Mg3In2Sn3 (Immm)

The starting structure is a calculated one from the Alexandria database (agm003328511).

How was it computed?
r2SCAN: meta-GGA DFT (VASP), gave the structure
PBEsol: plane-wave DFT (VASP), relaxed for itself
PET-OMAD-S: machine-learned potential, relaxed for itself
SG4: plane-wave DFT (VASP), relaxed for itself

Computing times, on virtual CPUs of a shared AMD EPYC server
Method | k-points | One run
r2SCAN (VASP) | 8×8×8 | 5.3 min on 2 CPUs
PBEsol (VASP) | 8×8×8 | 4.1 min on 1 CPU
SG4 (VASP) | 8×8×8 | 2.5 min on 2 CPUs
rSCAN (VASP) | 8×8×8 | 7.8 min on 1 CPU
PET-OMAD-S | n/a | under 1 s on 1 CPU
One run is the wall time to compute the 8-atom cell from scratch, at fixed geometry with those k-points, plus any analysis of its bands, orbitals and charges, which differs between methods.

SG4 is a GGA for solids, built on the semiclassical atom's expansion to fourth order. The density of states is a broadened average over interpolated bands, and can be 20% or more from the value at the Fermi level itself.

Where are the atoms?
Orthorhombic, Immm (No. 71), with a = 4.381 Å, b = 4.425 Å, c = 19.832 Å
Mg 2a (0, 0, 0), 4j (0, 1/2, 0.1256)
In 4i (0, 0, 0.2527)
Sn 2c (0, 0, 1/2), 4j (1/2, 0, 0.1192)

What does the calculation predict?
Method | Formation energy (eV/atom) | Volume per atom (Å³) | Bulk modulus (GPa) | Density of states at E_F (states/eV per atom)
r2SCAN | −0.048 | 24.03 | n/a | 0.39
PBEsol | −0.121 | 23.73 | n/a | 0.42
PET-OMAD-S | −0.109 | 23.66 | 45 | n/a
SG4 | −0.153 | 23.59 | n/a | 0.41

It has no band gap in r2SCAN.

What is known of its stability?
At 0 K, PET-OMAD-S finds no imaginary vibration in a supercell of 32 atoms.